Relaxed structures: IrSn

In IrSn, one Sn atom in 18 was replaced by V or Ta. All runs used one cell of 36 atoms, in which the atoms and the lattice relaxed.

IrSn (P-3m1), relaxed in r2SCAN+SOC:
{"group": "P-3m1", "cell": {"a": 4.008, "c": 5.595}, "sites": [["Ir", "1a", 0, 0, 0], ["Ir", "1b", 0, 0, 0.5], ["Sn", "2d", "1/3", "2/3", 0.2501]]}

IrSn (P-3m1), relaxed in HSEsol:
{"group": "P-3m1", "cell": {"a": 3.93, "c": 5.619}, "sites": [["Ir", "1a", 0, 0, 0], ["Ir", "1b", 0, 0, 0.5], ["Sn", "2d", "1/3", "2/3", 0.7498]]}

V substituting for Sn in IrSn (P-3m1), 1 in 18, relaxed in r2SCAN:
{"group": "R3m", "cell": {"a": 11.902, "c": 16.889}, "sites": [["Ir", "9b", 0.088, 0.1759, 0.895], ["Ir", "9b", 0.1056, 0.5528, 0.8861], ["Ir", "9b", 0.1069, 0.2137, 0.057], ["Ir", "9b", 0.1083, 0.5541, 0.223], ["Ir", "9b", 0.1098, 0.2196, 0.385], ["Ir", "9b", 0.1101, 0.5551, 0.3863], ["Sn", "3a", 0, 0, 0.2983], ["Sn", "3a", 0, 0, 0.6368], ["Sn", "9b", 0.2149, 0.4298, 0.8123], ["Sn", "9b", 0.2153, 0.1077, 0.4719], ["Sn", "9b", 0.2201, 0.4403, 0.465], ["Sn", "18c", 0.0042, 0.3283, 0.9697], ["V", "3a", 0, 0, 0.0019]]}

V substituting for Sn in IrSn (P-3m1), 1 in 18, relaxed in PBEsol:
{"group": "R3m", "cell": {"a": 11.873, "c": 16.771}, "sites": [["Ir", "9b", 0.0862, 0.1724, 0.8954], ["Ir", "9b", 0.1052, 0.5526, 0.8862], ["Ir", "9b", 0.1071, 0.2141, 0.0576], ["Ir", "9b", 0.1086, 0.5543, 0.2228], ["Ir", "9b", 0.1097, 0.2195, 0.3846], ["Ir", "9b", 0.1102, 0.5551, 0.3862], ["Sn", "3a", 0, 0, 0.2978], ["Sn", "3a", 0, 0, 0.6369], ["Sn", "9b", 0.2143, 0.4286, 0.8129], ["Sn", "9b", 0.2153, 0.1076, 0.4714], ["Sn", "9b", 0.2198, 0.4395, 0.4646], ["Sn", "18c", 0.0043, 0.3277, 0.9695], ["V", "3a", 0, 0, 0.0034]]}

V substituting for Sn in IrSn (P-3m1), 1 in 18, relaxed in r2SCAN+SOC:
{"group": "R3m", "cell": {"a": 11.948, "c": 16.787}, "sites": [["Ir", "9b", 0.0876, 0.1752, 0.8949], ["Ir", "9b", 0.1058, 0.5529, 0.8863], ["Ir", "9b", 0.107, 0.2141, 0.0573], ["Ir", "9b", 0.1084, 0.5542, 0.223], ["Ir", "9b", 0.1099, 0.2197, 0.385], ["Ir", "9b", 0.1102, 0.5551, 0.3861], ["Sn", "3a", 0, 0, 0.2984], ["Sn", "3a", 0, 0, 0.6368], ["Sn", "9b", 0.2148, 0.4297, 0.8122], ["Sn", "9b", 0.2155, 0.1078, 0.4718], ["Sn", "9b", 0.2201, 0.4403, 0.4649], ["Sn", "18c", 0.0043, 0.3281, 0.9696], ["V", "3a", 0, 0, 0.0023]]}

V substituting for Sn in IrSn (P-3m1), 1 in 18, relaxed in HSE06:
{"group": "R3m", "cell": {"a": 11.821, "c": 16.926}, "sites": [["Ir", "9b", 0.088, 0.1761, 0.8946], ["Ir", "9b", 0.1041, 0.5521, 0.8861], ["Ir", "9b", 0.1062, 0.2125, 0.0569], ["Ir", "9b", 0.1071, 0.5535, 0.2229], ["Ir", "9b", 0.1095, 0.219, 0.3849], ["Ir", "9b", 0.1101, 0.555, 0.3862], ["Sn", "3a", 0, 0, 0.297], ["Sn", "3a", 0, 0, 0.6363], ["Sn", "9b", 0.2145, 0.1072, 0.472], ["Sn", "9b", 0.2146, 0.4292, 0.8133], ["Sn", "9b", 0.2201, 0.4402, 0.4646], ["Sn", "18c", 0.0044, 0.3278, 0.97], ["V", "3a", 0, 0, 0.0016]]}

V substituting for Sn in IrSn (P-3m1), 1 in 18, relaxed in HSEsol:
{"group": "R3m", "cell": {"a": 11.732, "c": 16.816}, "sites": [["Ir", "9b", 0.0874, 0.1749, 0.8947], ["Ir", "9b", 0.1037, 0.5518, 0.8862], ["Ir", "9b", 0.1065, 0.213, 0.0571], ["Ir", "9b", 0.1071, 0.5535, 0.2228], ["Ir", "9b", 0.1094, 0.2189, 0.3847], ["Ir", "9b", 0.1101, 0.555, 0.3862], ["Sn", "3a", 0, 0, 0.2966], ["Sn", "3a", 0, 0, 0.6364], ["Sn", "9b", 0.2143, 0.1072, 0.4718], ["Sn", "9b", 0.2144, 0.4288, 0.8136], ["Sn", "9b", 0.22, 0.44, 0.4644], ["Sn", "18c", 0.0044, 0.3275, 0.9699], ["V", "3a", 0, 0, 0.0027]]}

Ta substituting for Sn in IrSn (P-3m1), 1 in 18, relaxed in r2SCAN:
{"group": "R3m", "cell": {"a": 11.971, "c": 16.881}, "sites": [["Ir", "9b", 0.1083, 0.2166, 0.0523], ["Ir", "9b", 0.1084, 0.2169, 0.8911], ["Ir", "9b", 0.11, 0.555, 0.2234], ["Ir", "9b", 0.1104, 0.5552, 0.3892], ["Ir", "9b", 0.1106, 0.2212, 0.2208], ["Ir", "9b", 0.1106, 0.2212, 0.3899], ["Sn", "3a", 0, 0, 0.306], ["Sn", "3a", 0, 0, 0.6391], ["Sn", "9b", 0.2208, 0.1104, 0.1374], ["Sn", "9b", 0.2213, 0.1106, 0.8055], ["Sn", "9b", 0.2217, 0.1109, 0.4739], ["Sn", "18c", 0.0011, 0.3358, 0.9723], ["Ta", "3a", 0, 0, 0.9707]]}

Ta substituting for Sn in IrSn (P-3m1), 1 in 18, relaxed in PBEsol:
{"group": "R3m", "cell": {"a": 11.947, "c": 16.757}, "sites": [["Ir", "9b", 0.108, 0.216, 0.8909], ["Ir", "9b", 0.1081, 0.2162, 0.0528], ["Ir", "9b", 0.1101, 0.555, 0.2233], ["Ir", "9b", 0.1104, 0.5552, 0.3891], ["Ir", "9b", 0.1106, 0.2212, 0.3897], ["Ir", "9b", 0.1108, 0.2216, 0.2209], ["Sn", "3a", 0, 0, 0.3056], ["Sn", "3a", 0, 0, 0.639], ["Sn", "9b", 0.2216, 0.1108, 0.8051], ["Sn", "9b", 0.2217, 0.1109, 0.1381], ["Sn", "9b", 0.2218, 0.1109, 0.4735], ["Sn", "18c", 0.0008, 0.3322, 0.3056], ["Ta", "3a", 0, 0, 0.9717]]}

Ta substituting for Sn in IrSn (P-3m1), 1 in 18, relaxed in r2SCAN+SOC:
{"group": "R3m", "cell": {"a": 12.025, "c": 16.758}, "sites": [["Ir", "9b", 0.1082, 0.2164, 0.0525], ["Ir", "9b", 0.1083, 0.2166, 0.8909], ["Ir", "9b", 0.1101, 0.5551, 0.3892], ["Ir", "9b", 0.1102, 0.5551, 0.2235], ["Ir", "9b", 0.1106, 0.2213, 0.3898], ["Ir", "9b", 0.1108, 0.2217, 0.2209], ["Sn", "3a", 0, 0, 0.3057], ["Sn", "3a", 0, 0, 0.6393], ["Sn", "9b", 0.2208, 0.1104, 0.1375], ["Sn", "9b", 0.2214, 0.1107, 0.8055], ["Sn", "9b", 0.2218, 0.1109, 0.4737], ["Sn", "18c", 0.001, 0.3322, 0.3056], ["Ta", "3a", 0, 0, 0.9707]]}

Ta substituting for Sn in IrSn (P-3m1), 1 in 18, relaxed in HSE06:
{"group": "R3m", "cell": {"a": 11.89, "c": 16.93}, "sites": [["Ir", "9b", 0.1088, 0.2176, 0.8912], ["Ir", "9b", 0.1089, 0.2178, 0.0522], ["Ir", "9b", 0.109, 0.5545, 0.2235], ["Ir", "9b", 0.1101, 0.2203, 0.2207], ["Ir", "9b", 0.1104, 0.5552, 0.3891], ["Ir", "9b", 0.1105, 0.221, 0.3901], ["Sn", "3a", 0, 0, 0.3065], ["Sn", "3a", 0, 0, 0.6385], ["Sn", "9b", 0.2204, 0.1102, 0.1366], ["Sn", "9b", 0.2207, 0.1103, 0.8054], ["Sn", "9b", 0.2216, 0.1108, 0.4747], ["Sn", "18c", 0.0014, 0.3365, 0.9723], ["Ta", "3a", 0, 0, 0.9706]]}

Ta substituting for Sn in IrSn (P-3m1), 1 in 18, relaxed in HSEsol:
{"group": "R3m", "cell": {"a": 11.803, "c": 16.81}, "sites": [["Ir", "9b", 0.109, 0.2181, 0.8911], ["Ir", "9b", 0.1091, 0.5545, 0.2234], ["Ir", "9b", 0.1091, 0.2181, 0.0523], ["Ir", "9b", 0.1101, 0.2202, 0.2208], ["Ir", "9b", 0.1104, 0.5552, 0.3891], ["Ir", "9b", 0.1105, 0.221, 0.3901], ["Sn", "3a", 0, 0, 0.3064], ["Sn", "3a", 0, 0, 0.6385], ["Sn", "9b", 0.2205, 0.1103, 0.1367], ["Sn", "9b", 0.2207, 0.1103, 0.8054], ["Sn", "9b", 0.2217, 0.1108, 0.4746], ["Sn", "18c", 0.0013, 0.3364, 0.9723], ["Ta", "3a", 0, 0, 0.9706]]}
